Relaxed structures: Au2NiSn

In Au2NiSn, every Ni atom was replaced by Co or Pd. Each began in the structure of Au2NiSn, and the atoms and the lattice relaxed within its symmetry.

Au2NiSn (Fm-3m), unstable to distortion according to a learned potential, relaxed in r2SCAN (VASP):
{"group": "Fm-3m", "cell": {"a": 6.463}, "sites": [["Au", "8c", 0.25, 0.25, 0.25], ["Ni", "4b", 0, 0, 0.5], ["Sn", "4a", 0, 0, 0]]}

Au2NiSn (Fm-3m), unstable to distortion according to a learned potential, relaxed in rSCAN (VASP):
{"group": "Fm-3m", "cell": {"a": 6.46}, "sites": [["Au", "8c", 0.25, 0.25, 0.25], ["Ni", "4b", 0, 0, 0.5], ["Sn", "4a", 0, 0, 0]]}

Au2CoSn (Fm-3m), spin-polarized, unstable to distortion according to a learned potential, relaxed in LDA (VASP):
{"group": "Fm-3m", "cell": {"a": 6.357}, "sites": [["Au", "8c", 0.25, 0.25, 0.25], ["Co", "4b", 0, 0, 0.5], ["Sn", "4a", 0, 0, 0]]}

Au2CoSn (Fm-3m), spin-polarized, unstable to distortion according to a learned potential, relaxed in rSCAN (VASP):
{"group": "Fm-3m", "cell": {"a": 6.554}, "sites": [["Au", "8c", 0.25, 0.25, 0.25], ["Co", "4b", 0, 0, 0.5], ["Sn", "4a", 0, 0, 0]]}

Au2PdSn (Fm-3m), unstable to distortion according to a learned potential, relaxed in r2SCAN (VASP):
{"group": "Fm-3m", "cell": {"a": 6.603}, "sites": [["Au", "8c", 0.25, 0.25, 0.25], ["Pd", "4b", 0, 0, 0.5], ["Sn", "4a", 0, 0, 0]]}

Au2PdSn (Fm-3m), unstable to distortion according to a learned potential, relaxed in LDA (VASP):
{"group": "Fm-3m", "cell": {"a": 6.491}, "sites": [["Au", "8c", 0.25, 0.25, 0.25], ["Pd", "4b", 0, 0, 0.5], ["Sn", "4a", 0, 0, 0]]}

Au2PdSn (Fm-3m), unstable to distortion according to a learned potential, relaxed in rSCAN (VASP):
{"group": "Fm-3m", "cell": {"a": 6.601}, "sites": [["Au", "8c", 0.25, 0.25, 0.25], ["Pd", "4b", 0, 0, 0.5], ["Sn", "4a", 0, 0, 0]]}

Au2PdSn (Fm-3m), held on the lattice of Au2NiSn, relaxed in r2SCAN (VASP):
{"group": "Fm-3m", "cell": {"a": 6.463}, "sites": [["Au", "8c", 0.25, 0.25, 0.25], ["Pd", "4b", 0, 0, 0.5], ["Sn", "4a", 0, 0, 0]]}

Au2PdSn (Fm-3m), held on the lattice of Au2NiSn, relaxed in PBEsol (Quantum ESPRESSO):
{"group": "Fm-3m", "cell": {"a": 6.41}, "sites": [["Au", "8c", 0.25, 0.25, 0.25], ["Pd", "4b", 0, 0, 0.5], ["Sn", "4a", 0, 0, 0]]}

Au2PdSn (Fm-3m), held on the lattice of Au2NiSn, relaxed in LDA (VASP):
{"group": "Fm-3m", "cell": {"a": 6.363}, "sites": [["Au", "8c", 0.25, 0.25, 0.25], ["Pd", "4b", 0, 0, 0.5], ["Sn", "4a", 0, 0, 0]]}

Au2PdSn (Fm-3m), held on the lattice of Au2NiSn, relaxed in rSCAN (VASP):
{"group": "Fm-3m", "cell": {"a": 6.46}, "sites": [["Au", "8c", 0.25, 0.25, 0.25], ["Pd", "4b", 0, 0, 0.5], ["Sn", "4a", 0, 0, 0]]}
